Relaxed structures: HfZr4Ag

In HfZr4Ag, every Ag atom was replaced by Cu or Au. Each began in the structure of HfZr4Ag, and the atoms and the lattice relaxed within its symmetry.

HfZr4Ag (P4/mmm), relaxed in HSE06:
{"group": "P4/mmm", "cell": {"a": 3.208, "c": 12.969}, "sites": [["Ag", "1d", 0.5, 0.5, 0.5], ["Hf", "1a", 0, 0, 0], ["Zr", "2g", 0, 0, 0.3438], ["Zr", "2h", 0.5, 0.5, 0.1742]]}

HfZr4Cu (P4/mmm), relaxed in HSE06:
{"group": "P4/mmm", "cell": {"a": 3.204, "c": 12.465}, "sites": [["Cu", "1d", 0.5, 0.5, 0.5], ["Hf", "1a", 0, 0, 0], ["Zr", "2g", 0, 0, 0.3597], ["Zr", "2h", 0.5, 0.5, 0.1817]]}

HfZr4Au (P4/mmm), relaxed in PBEsol:
{"group": "P4/mmm", "cell": {"a": 3.163, "c": 12.672}, "sites": [["Au", "1d", 0.5, 0.5, 0.5], ["Hf", "1a", 0, 0, 0], ["Zr", "2g", 0, 0, 0.3477], ["Zr", "2h", 0.5, 0.5, 0.1721]]}

HfZr4Au (P4/mmm), relaxed in HSE06:
{"group": "P4/mmm", "cell": {"a": 3.231, "c": 12.724}, "sites": [["Au", "1d", 0.5, 0.5, 0.5], ["Hf", "1a", 0, 0, 0], ["Zr", "2g", 0, 0, 0.3491], ["Zr", "2h", 0.5, 0.5, 0.1759]]}

HfZr4Cu (P4/mmm), held on the lattice of HfZr4Ag, relaxed in r2SCAN:
{"group": "P4/mmm", "cell": {"a": 3.193, "c": 12.987}, "sites": [["Cu", "1d", 0.5, 0.5, 0.5], ["Hf", "1a", 0, 0, 0], ["Zr", "2g", 0, 0, 0.3611], ["Zr", "2h", 0.5, 0.5, 0.1812]]}

HfZr4Cu (P4/mmm), held on the lattice of HfZr4Ag, relaxed in PBEsol:
{"group": "P4/mmm", "cell": {"a": 3.128, "c": 12.956}, "sites": [["Cu", "1d", 0.5, 0.5, 0.5], ["Hf", "1a", 0, 0, 0], ["Zr", "2g", 0, 0, 0.3597], ["Zr", "2h", 0.5, 0.5, 0.1788]]}

HfZr4Cu (P4/mmm), held on the lattice of HfZr4Ag, relaxed in HSE06:
{"group": "P4/mmm", "cell": {"a": 3.208, "c": 12.964}, "sites": [["Cu", "1d", 0.5, 0.5, 0.5], ["Hf", "1a", 0, 0, 0], ["Zr", "2g", 0, 0, 0.3587], ["Zr", "2h", 0.5, 0.5, 0.1824]]}
